Relaxed structures: Sn4C2AsSe

In Sn4C2AsSe, a fraction x of the As atoms was replaced by P. Every composition used one cell of 16 atoms with 2 of these sites, and the atoms and the lattice relaxed.

Sn4C2AsSe (Amm2), relaxed in PBEsol:
{"group": "Amm2", "cell": {"a": 12.928, "b": 3.627, "c": 6.291}, "sites": [["As", "2a", 0, 0, 0.0009], ["C", "4c", 0.2527, 0, 0.6676], ["Se", "2b", 0.5, 0, 0.3317], ["Sn", "4c", 0.1455, 0, 0.3328], ["Sn", "4c", 0.3458, 0, 0]]}

Sn4C2AsSe (Amm2), relaxed in r2SCAN:
{"group": "Amm2", "cell": {"a": 12.879, "b": 3.661, "c": 6.371}, "sites": [["As", "2a", 0, 0, 0.0005], ["C", "4c", 0.2536, 0, 0.6693], ["Se", "2b", 0.5, 0, 0.3328], ["Sn", "4c", 0.1426, 0, 0.3303], ["Sn", "4c", 0.3446, 0, 0.0004]]}

Sn8C4AsPSe2 (Imm2), relaxed in r2SCAN:
{"group": "Imm2", "cell": {"a": 3.659, "b": 25.537, "c": 6.331}, "sites": [["As", "2b", 0, 0.5, 0.0012], ["C", "4d", 0, 0.1264, 0.3325], ["C", "4d", 0, 0.3745, 0.3343], ["P", "2a", 0, 0, 0.9978], ["Se", "4d", 0, 0.2498, 0.668], ["Sn", "4d", 0, 0.07, 0.6714], ["Sn", "4d", 0, 0.1721, 0.0026], ["Sn", "4d", 0, 0.329, 0.9975], ["Sn", "4d", 0, 0.4313, 0.6609]]}

Sn4C2PSe (Amm2), relaxed in PBEsol:
{"group": "Amm2", "cell": {"a": 12.663, "b": 3.614, "c": 6.25}, "sites": [["C", "4c", 0.2497, 0, 0.3334], ["P", "2a", 0, 0, 0.9996], ["Se", "2b", 0.5, 0, 0.6679], ["Sn", "4c", 0.1367, 0, 0.6661], ["Sn", "4c", 0.3422, 0, 0.0001]]}
